Relaxed structures: Fe3TlTe3

In Fe3TlTe3, every Fe atom was replaced by Cr, Mn or Ni. Each began in the structure of Fe3TlTe3, and the atoms and the lattice relaxed within its symmetry.

Fe3TlTe3 (P63/m), spin-polarized, relaxed in LDA (CP2K):
{"group": "P6_3/m", "cell": {"a": 9.187, "c": 4.104}, "sites": [["Fe", "6h", 0.0202, 0.1621, 0.75], ["Te", "6h", 0.0457, 0.3545, 0.25], ["Tl", "2d", "1/3", "2/3", 0.75]]}

Cr3TlTe3 (P63/m), relaxed in LDA (CP2K):
{"group": "P6_3/m", "cell": {"a": 9.288, "c": 4.134}, "sites": [["Cr", "6h", 0.0198, 0.1548, 0.75], ["Te", "6h", 0.0456, 0.3534, 0.25], ["Tl", "2d", "1/3", "2/3", 0.75]]}

Mn3TlTe3 (P63/m), spin-polarized, relaxed in LDA (CP2K):
{"group": "P6_3/m", "cell": {"a": 9.203, "c": 4.116}, "sites": [["Mn", "6h", 0.0184, 0.1563, 0.75], ["Te", "6h", 0.0425, 0.3485, 0.25], ["Tl", "2d", "1/3", "2/3", 0.75]]}

Ni3TlTe3 (P63/m), relaxed in LDA (CP2K):
{"group": "P6_3/m", "cell": {"a": 9.093, "c": 4.03}, "sites": [["Ni", "6h", 0.018, 0.1705, 0.75], ["Te", "6h", 0.0404, 0.3505, 0.25], ["Tl", "2d", "1/3", "2/3", 0.75]]}
